Relaxed structures: In3Ga2P4As

Hydrostatic pressure was applied to In3Ga2P4As. The atoms and the lattice relaxed at each pressure.

In3Ga2P4As (R3m), relaxed in PBE+D3 (SIESTA):
{"group": "R3m", "cell": {"a": 4.118, "c": 50.502}, "sites": [["As", "3a", 0, 0, 0.1471], ["Ga", "3a", 0, 0, 0.0007], ["Ga", "3a", 0, 0, 0.7977], ["In", "3a", 0, 0, 0.1998], ["In", "3a", 0, 0, 0.3992], ["In", "3a", 0, 0, 0.6021], ["P", "3a", 0, 0, 0.3482], ["P", "3a", 0, 0, 0.5513], ["P", "3a", 0, 0, 0.7505], ["P", "3a", 0, 0, 0.9534]]}

In3Ga2P4As (started in R3m), at 2 GPa, relaxed in PBEsol (VASP):
{"group": "Cm", "cell": {"a": 6.974, "b": 4.027, "c": 16.644, "beta": 98.03}, "sites": [["As", "2a", 0.147, 0, 0.441], ["Ga", "2a", 0.0008, 0, 0.0023], ["Ga", "2a", 0.2978, 0.5, 0.3934], ["In", "2a", 0.1022, 0.5, 0.8063], ["In", "2a", 0.1996, 0, 0.599], ["In", "2a", 0.399, 0, 0.1973], ["P", "2a", 0.0513, 0.5, 0.6539], ["P", "2a", 0.2506, 0.5, 0.252], ["P", "2a", 0.3481, 0, 0.0441], ["P", "2a", 0.4537, 0.5, 0.8607]]}

In3Ga2P4As (started in R3m), at 2 GPa, relaxed in PBE+D3 (SIESTA):
{"group": "Cm", "cell": {"a": 7.061, "b": 4.077, "c": 16.842, "beta": 98.03}, "sites": [["As", "2a", 0.147, 0, 0.4412], ["Ga", "2a", 0.0008, 0, 0.0023], ["Ga", "2a", 0.2977, 0.5, 0.3933], ["In", "2a", 0.1021, 0.5, 0.8063], ["In", "2a", 0.1997, 0, 0.5991], ["In", "2a", 0.3992, 0, 0.1974], ["P", "2a", 0.0513, 0.5, 0.654], ["P", "2a", 0.2506, 0.5, 0.2517], ["P", "2a", 0.3481, 0, 0.0443], ["P", "2a", 0.4535, 0.5, 0.8605]]}

In3Ga2P4As (R3m), at 4 GPa, relaxed in PBEsol (VASP):
{"group": "R3m", "cell": {"a": 3.993, "c": 49.07}, "sites": [["As", "3a", 0, 0, 0.853], ["Ga", "3a", 0, 0, 0.2022], ["Ga", "3a", 0, 0, 0.9991], ["In", "3a", 0, 0, 0.3979], ["In", "3a", 0, 0, 0.601], ["In", "3a", 0, 0, 0.8004], ["P", "3a", 0, 0, 0.0463], ["P", "3a", 0, 0, 0.2493], ["P", "3a", 0, 0, 0.4487], ["P", "3a", 0, 0, 0.652]]}

In3Ga2P4As (R3m), at 4 GPa, relaxed in PBE+D3 (SIESTA):
{"group": "R3m", "cell": {"a": 4.04, "c": 49.638}, "sites": [["As", "3a", 0, 0, 0.1471], ["Ga", "3a", 0, 0, 0.0009], ["Ga", "3a", 0, 0, 0.7978], ["In", "3a", 0, 0, 0.1997], ["In", "3a", 0, 0, 0.399], ["In", "3a", 0, 0, 0.6021], ["P", "3a", 0, 0, 0.3481], ["P", "3a", 0, 0, 0.5514], ["P", "3a", 0, 0, 0.7506], ["P", "3a", 0, 0, 0.9536]]}

In3Ga2P4As (started in R3m), at 8 GPa, relaxed in PBEsol (VASP):
{"group": "Cm", "cell": {"a": 6.816, "b": 3.935, "c": 16.305, "beta": 98.01}, "sites": [["As", "2a", 0.1468, 0, 0.4407], ["Ga", "2a", 0.0012, 0, 0.0031], ["Ga", "2a", 0.2977, 0.5, 0.3936], ["In", "2a", 0.1018, 0.5, 0.8061], ["In", "2a", 0.1996, 0, 0.5983], ["In", "2a", 0.399, 0, 0.1967], ["P", "2a", 0.0515, 0.5, 0.6541], ["P", "2a", 0.2509, 0.5, 0.2523], ["P", "2a", 0.348, 0, 0.0437], ["P", "2a", 0.4536, 0.5, 0.8614]]}

In3Ga2P4As (started in R3m), at 8 GPa, relaxed in PBE+D3 (SIESTA):
{"group": "Cm", "cell": {"a": 6.891, "b": 3.979, "c": 16.476, "beta": 98.01}, "sites": [["As", "2a", 0.1471, 0, 0.441], ["Ga", "2a", 0.001, 0, 0.0031], ["Ga", "2a", 0.2978, 0.5, 0.3933], ["In", "2a", 0.102, 0.5, 0.8062], ["In", "2a", 0.1996, 0, 0.5986], ["In", "2a", 0.3989, 0, 0.1967], ["P", "2a", 0.0515, 0.5, 0.6542], ["P", "2a", 0.2505, 0.5, 0.2518], ["P", "2a", 0.3479, 0, 0.0439], ["P", "2a", 0.4537, 0.5, 0.8612]]}
